Relaxed structures: MgGa5

In MgGa5, every Ga atom was replaced by Al, Zn or Sn. Each began in the structure of MgGa5, and the atoms and the lattice relaxed within its symmetry.

MgGa5 (P-62m), relaxed in PBEsol (our DFT code):
{"group": "P-62m", "cell": {"a": 5.19, "c": 4.654}, "sites": [["Ga", "2c", "1/3", "2/3", 0], ["Ga", "3g", 0, 0.3385, 0.5], ["Mg", "1a", 0, 0, 0]]}

MgGa5 (P-62m), relaxed in AM05 (VASP):
{"group": "P-62m", "cell": {"a": 5.175, "c": 4.65}, "sites": [["Ga", "2c", "1/3", "2/3", 0], ["Ga", "3g", 0, 0.3385, 0.5], ["Mg", "1a", 0, 0, 0]]}

MgGa5 (P-62m), relaxed in OFR2 (VASP):
{"group": "P-62m", "cell": {"a": 5.185, "c": 4.626}, "sites": [["Ga", "2c", "1/3", "2/3", 0], ["Ga", "3g", 0, 0.3378, 0.5], ["Mg", "1a", 0, 0, 0]]}

MgGa5 (P-62m), relaxed in r2SCAN (our DFT code):
{"group": "P-62m", "cell": {"a": 5.206, "c": 4.654}, "sites": [["Ga", "2c", "1/3", "2/3", 0], ["Ga", "3g", 0, 0.3387, 0.5], ["Mg", "1a", 0, 0, 0]]}

MgAl5 (P-62m), relaxed in PBEsol (our DFT code):
{"group": "P-62m", "cell": {"a": 5.007, "c": 4.739}, "sites": [["Al", "2c", "1/3", "2/3", 0], ["Al", "3g", 0, 0.342, 0.5], ["Mg", "1a", 0, 0, 0]]}

MgAl5 (P-62m), relaxed in AM05 (VASP):
{"group": "P-62m", "cell": {"a": 4.998, "c": 4.729}, "sites": [["Al", "2c", "1/3", "2/3", 0], ["Al", "3g", 0, 0.3417, 0.5], ["Mg", "1a", 0, 0, 0]]}

MgAl5 (P-62m), relaxed in OFR2 (VASP):
{"group": "P-62m", "cell": {"a": 4.972, "c": 4.702}, "sites": [["Al", "2c", "1/3", "2/3", 0], ["Al", "3g", 0, 0.3415, 0.5], ["Mg", "1a", 0, 0, 0]]}

MgAl5 (P-62m), relaxed in r2SCAN (our DFT code):
{"group": "P-62m", "cell": {"a": 4.983, "c": 4.715}, "sites": [["Al", "2c", "1/3", "2/3", 0], ["Al", "3g", 0, 0.3423, 0.5], ["Mg", "1a", 0, 0, 0]]}

MgZn5 (P-62m), unstable to distortion according to a learned potential, relaxed in PBEsol (our DFT code):
{"group": "P-62m", "cell": {"a": 5.05, "c": 4.187}, "sites": [["Mg", "1a", 0, 0, 0], ["Zn", "2c", "1/3", "2/3", 0], ["Zn", "3g", 0, 0.4194, 0.5]]}

MgZn5 (P-62m), unstable to distortion according to a learned potential, relaxed in AM05 (VASP):
{"group": "P-62m", "cell": {"a": 5.025, "c": 4.206}, "sites": [["Mg", "1a", 0, 0, 0], ["Zn", "2c", "1/3", "2/3", 0], ["Zn", "3g", 0, 0.4065, 0.5]]}

MgSn5 (P-62m), relaxed in AM05 (VASP):
{"group": "P-62m", "cell": {"a": 5.684, "c": 5.42}, "sites": [["Mg", "1a", 0, 0, 0], ["Sn", "2c", "1/3", "2/3", 0], ["Sn", "3g", 0, 0.3267, 0.5]]}

MgAl5 (P-62m), held on the lattice of MgGa5, relaxed in PBEsol (our DFT code):
{"group": "P-62m", "cell": {"a": 5.191, "c": 4.654}, "sites": [["Al", "2c", "1/3", "2/3", 0], ["Al", "3g", 0, 0.3489, 0.5], ["Mg", "1a", 0, 0, 0]]}

MgAl5 (P-62m), held on the lattice of MgGa5, relaxed in AM05 (VASP):
{"group": "P-62m", "cell": {"a": 5.175, "c": 4.651}, "sites": [["Al", "2c", "1/3", "2/3", 0], ["Al", "3g", 0, 0.3477, 0.5], ["Mg", "1a", 0, 0, 0]]}

MgAl5 (P-62m), held on the lattice of MgGa5, relaxed in r2SCAN (our DFT code):
{"group": "P-62m", "cell": {"a": 5.206, "c": 4.654}, "sites": [["Al", "2c", "1/3", "2/3", 0], ["Al", "3g", 0, 0.3521, 0.5], ["Mg", "1a", 0, 0, 0]]}
